Relaxed structures: Ti5Co6Cu

Films of Ti5Co6Cu with (001) faces were cut to different thicknesses. Each has the bulk's composition, and bare surfaces. Indices refer to the conventional cell of the ordered crystal (Immm). On the cubic axes of the simpler crystal in which Ti and Cu aren't told apart, (001) is of the type {110}. The in-plane lattice was held at the bulk's, and all atoms relaxed.

The (001) surface of Ti5Co6Cu (Immm), 6.0 Å film, relaxed in r2SCAN:
12
Lattice="6.1159 0 0 0 4.0453 0 0 0 17.1798" pbc="T T F"
Ti 3.058 0 6.399
Co 1.609 2.023 6.736
Co 4.507 2.023 6.736
Ti 0 0 6.773
Co 1.645 0 8.59
Co 4.471 0 8.59
Cu 0 2.023 8.59
Ti 3.058 2.023 8.59
Ti 0 0 10.406
Co 1.609 2.023 10.444
Co 4.507 2.023 10.444
Ti 3.058 0 10.781

The (001) surface of Ti5Co6Cu (Immm), 6.0 Å film, relaxed in PBEsol:
12
Lattice="6.0181 0 0 0 4.0428 0 0 0 17.1798" pbc="T T F"
Ti 3.009 0 6.411
Co 1.581 2.021 6.73
Co 4.437 2.021 6.73
Ti 0 0 6.776
Co 1.615 0 8.59
Co 4.403 0 8.59
Cu 0 2.021 8.59
Ti 3.009 2.021 8.59
Ti 0 0 10.404
Co 1.581 2.021 10.45
Co 4.437 2.021 10.45
Ti 3.009 0 10.769

The (001) surface of Ti5Co6Cu (Immm), 12.1 Å film, relaxed in r2SCAN:
24
Lattice="6.1159 0 0 0 4.0453 0 0 0 23.2049" pbc="T T F"
Ti 3.058 0 6.345
Co 1.596 2.023 6.746
Co 4.52 2.023 6.746
Ti 0 0 6.751
Ti 3.058 2.023 8.532
Co 1.66 0 8.585
Co 4.456 0 8.585
Cu 0 2.023 8.632
Ti 0 0 10.402
Ti 3.058 0 10.65
Co 1.597 2.023 10.652
Co 4.519 2.023 10.652
Co 1.461 0 12.553
Co 4.655 0 12.553
Ti 0 2.023 12.555
Ti 3.058 2.023 12.803
Cu 3.058 0 14.573
Co 1.398 2.023 14.62
Co 4.718 2.023 14.62
Ti 0 0 14.673
Co 1.462 0 16.459
Co 4.654 0 16.459
Ti 3.058 2.023 16.454
Ti 0 2.023 16.86

The (001) surface of Ti5Co6Cu (Immm), 12.1 Å film, relaxed in PBEsol:
24
Lattice="6.0181 0 0 0 4.0428 0 0 0 23.2049" pbc="T T F"
Ti 3.009 0 6.37
Co 1.565 2.021 6.744
Co 4.453 2.021 6.744
Ti 0 0 6.751
Ti 3.009 2.021 8.541
Co 1.627 0 8.573
Co 4.391 0 8.573
Cu 0 2.021 8.642
Ti 0 0 10.408
Ti 3.009 0 10.645
Co 1.568 2.021 10.659
Co 4.45 2.021 10.659
Co 1.441 0 12.546
Co 4.577 0 12.546
Ti 0 2.021 12.56
Ti 3.009 2.021 12.797
Cu 3.009 0 14.563
Co 1.382 2.021 14.632
Co 4.636 2.021 14.632
Ti 0 0 14.664
Co 1.444 0 16.46
Co 4.574 0 16.46
Ti 3.009 2.021 16.454
Ti 0 2.021 16.835

The (001) surface of Ti5Co6Cu (Immm), 18.1 Å film, relaxed in r2SCAN:
36
Lattice="6.1159 0 0 0 4.0453 0 0 0 29.2299" pbc="T T F"
Ti 3.058 0 6.347
Ti 0 0 6.749
Co 1.595 2.023 6.749
Co 4.521 2.023 6.749
Ti 3.058 2.023 8.528
Co 1.661 0 8.592
Co 4.455 0 8.592
Cu 0 2.023 8.636
Ti 0 0 10.393
Ti 3.058 0 10.647
Co 1.606 2.023 10.657
Co 4.509 2.023 10.657
Ti 0 2.023 12.517
Co 1.46 0 12.569
Co 4.656 0 12.569
Ti 3.058 2.023 12.806
Ti 0 0 14.615
Cu 3.058 0 14.615
Co 1.385 2.023 14.615
Co 4.731 2.023 14.615
Ti 3.058 2.023 16.424
Co 1.46 0 16.661
Co 4.656 0 16.661
Ti 0 2.023 16.713
Ti 3.058 0 18.583
Co 1.606 2.023 18.573
Co 4.509 2.023 18.573
Ti 0 0 18.837
Co 1.661 0 20.638
Co 4.455 0 20.638
Cu 0 2.023 20.594
Ti 3.058 2.023 20.702
Ti 0 0 22.481
Co 1.595 2.023 22.481
Co 4.521 2.023 22.481
Ti 3.058 0 22.883

The (001) surface of Ti5Co6Cu (Immm), 18.1 Å film, relaxed in PBEsol:
36
Lattice="6.0181 0 0 0 4.0428 0 0 0 29.2299" pbc="T T F"
Ti 3.009 0 6.373
Ti 0 0 6.75
Co 1.564 2.021 6.748
Co 4.454 2.021 6.748
Ti 3.009 2.021 8.538
Co 1.627 0 8.58
Co 4.391 0 8.58
Cu 0 2.021 8.647
Ti 0 0 10.401
Ti 3.009 0 10.643
Co 1.578 2.021 10.662
Co 4.441 2.021 10.662
Ti 0 2.021 12.525
Co 1.441 0 12.565
Co 4.577 0 12.565
Ti 3.009 2.021 12.8
Ti 0 0 14.615
Cu 3.009 0 14.615
Co 1.366 2.021 14.615
Co 4.652 2.021 14.615
Ti 3.009 2.021 16.43
Co 1.441 0 16.664
Co 4.577 0 16.664
Ti 0 2.021 16.705
Ti 3.009 0 18.587
Co 1.578 2.021 18.568
Co 4.441 2.021 18.568
Ti 0 0 18.829
Cu 0 2.021 20.582
Co 1.627 0 20.65
Co 4.391 0 20.65
Ti 3.009 2.021 20.692
Ti 0 0 22.48
Co 1.564 2.021 22.482
Co 4.454 2.021 22.482
Ti 3.009 0 22.857
